Computed properties of TaTiW2 (Fm-3m)

TaTiW2 was derived from TaNbW2 (Fm-3m) by replacing Nb by Ti.

How was it computed?
The geometry is from r2SCAN (our DFT code, 500 eV cutoff) under symmetry constraints. Values from the hybrid HSE06 (our DFT code) follow a separate relaxation.

Computing times, on virtual CPUs of a shared AMD EPYC server
Method | k-points | One run
r2SCAN (our DFT code) | 9×9×9 | 17 s on 1 CPU
mBEEF (VASP) | 9×9×9 | not given
rSCAN (GPAW) | 9×9×9 | not given
HISS (our DFT code) | 7×7×7 | 26 s on 2 CPUs
HSE06 (our DFT code) | 7×7×7 | 27 s on 2 CPUs
PBEsol+DMFT (w2dynamics) | 16×16×16 | not given
One run is the wall time to compute the 4-atom cell from scratch, at fixed geometry with those k-points, plus any analysis of its bands, orbitals and charges, which differs between methods. DMFT's k-points and times are for primitive cells, which can have fewer atoms, and one run covers its bands and all the iterations of its loop.

The plasma energy is the unscreened one, from the bands' slopes on the Fermi surface, which was sampled on a fine grid of its own, and not on the k-mesh. It is not the plasmon's energy, which is shifted by transitions between bands. Among metals that have been measured, Drude fits to optical data mostly come within 10% of such values for simple and noble metals. They are up to about 40% lower for transition metals and their compounds, and lower still for strongly correlated ones. Spin-orbit coupling can matter with Ta and W: in tests on metals with 5d elements, it lowered the plasma energy by 5% typically and 17% at most. The resistivity is only the part that phonons cause in a perfect, ordered crystal, by the Boltzmann equation with harmonic phonons and no thermal expansion. In tests, half of 74 compounds measured 1.1 to 2 times r2SCAN's value, or 1.2 to 2.1 times PBEsol's, in part from their defects. A quarter measured more, carbides often several times as much, and a few about a third less than was computed. Spin-orbit coupling is left out, and can matter with Ta or W: in tests with Ta, W, Re, Ir and Pt, leaving it out put the resistivity 4 to 36% low. HSE06 tends to make a metal's bands too wide and its moments too large, so a GGA is often nearer to measurement.

Where are the atoms?
The crystal is cubic (Fm-3m). Its primitive cell in fractional coordinates:
a, b, c = 4.523, 4.523, 4.523 Å; α, β, γ = 60°, 60°, 60°
Ti 0.5 0.5 0.5
Ta 0 0 0
W 0.25 0.25 0.25
W 0.75 0.75 0.75

What does the calculation predict?
Method | Formation energy (eV/atom) | Volume per atom (Å³) | Resistivity from phonons at 300 K (mean over directions), in μΩ cm | Drude plasma energy (mean over directions), in eV
r2SCAN | 0.006 | 16.36 | 12.38 | 8.16
HSE06 | 0.051 | 16.31 | n/a | n/a

It has no band gap in r2SCAN, and the states at the Fermi level are mainly W d and Ti d. It has none in HISS or HSE06 either. The machine-learned potential SevenNet-0 disagrees on the formation energy, giving −0.211 eV/atom. Dynamical mean-field theory (PBEsol+DMFT in w2dynamics; U = 3.7 eV and J = 0.57 eV on Ti d) describes the paramagnet at 600 K. Such results depend on U and J. The paramagnet is a Fermi liquid. It has a mass enhancement of 1.0 and no large unscreened d moment.

What is known of its stability?
At 0 K, r2SCAN finds no imaginary vibration in a supercell of 256 atoms.